Trigonal HfTi3Al2N2 from first principles

HfTi3Al2N2 was derived from ZrTi3Al2N2 (P3m1; itself made from Ti2AlN by substitution) by replacing Zr by Hf.

Method
Structure relaxed by PBEsol in our DFT code. Relaxed separately: the machine-learned potential PET-MAD-S 1.6 and LDA (VASP).

Computing times, on virtual CPUs of a shared Intel Xeon (Granite Rapids) server
Method | k-points | One run
PBEsol (our DFT code) | 13×13×3 | 72 s on 1 CPU
LDA (VASP) | 13×13×3 | not given
r2SCAN (our DFT code) | 13×13×3 | 68 s on 1 CPU
PET-MAD-S 1.6 | n/a | under 1 s on 1 CPU
One run is the wall time to compute the 8-atom cell from scratch, at fixed geometry with those k-points, plus any analysis of its bands, orbitals and charges, which differs between methods.

The density of states is a broadened average over interpolated bands, and can be 20% or more from the value at the Fermi level itself.

Structure
data_HfTi3Al2N2
_symmetry_space_group_name_H-M 'P3m1'
_symmetry_Int_Tables_number 156
_cell_length_a 3.022
_cell_length_b 3.022
_cell_length_c 13.702
_cell_angle_alpha 90
_cell_angle_beta 90
_cell_angle_gamma 120
loop_
_atom_site_label
_atom_site_fract_x
_atom_site_fract_y
_atom_site_fract_z
N1 0 0 0.9972
N2 0 0 0.5107
Al1 0.3333 0.6667 0.7532
Al2 0.6667 0.3333 0.2405
Ti1 0.3333 0.6667 0.0791
Ti2 0.6667 0.3333 0.5916
Ti3 0.6667 0.3333 0.9151
Hf1 0.3333 0.6667 0.4125

Stability
At 0 K, PBEsol finds no imaginary vibration in a supercell of 144 atoms.

Properties
Property | Method and value
Formation energy (eV/atom) | PBEsol gives −1.238, PET-MAD-S 1.6 gives −1.251, LDA gives −1.382
Volume per atom (Å³) | PBEsol gives 13.55, PET-MAD-S 1.6 gives 13.83, LDA gives 13.26
Bulk modulus (GPa) | PBEsol gives 162, PET-MAD-S 1.6 gives 147
Density of states at E_F (states/eV per atom) | PBEsol gives 0.43, LDA gives 0.43
Shear modulus (GPa) | PBEsol gives 122, PET-MAD-S 1.6 gives 120
Debye temperature from elasticity (K) | PBEsol gives 611, PET-MAD-S 1.6 gives 609
Highest phonon at Γ (cm⁻¹) | PBEsol gives 596, PET-MAD-S 1.6 gives 584

It has no band gap in PBEsol, and the states at the Fermi level are mainly Ti d.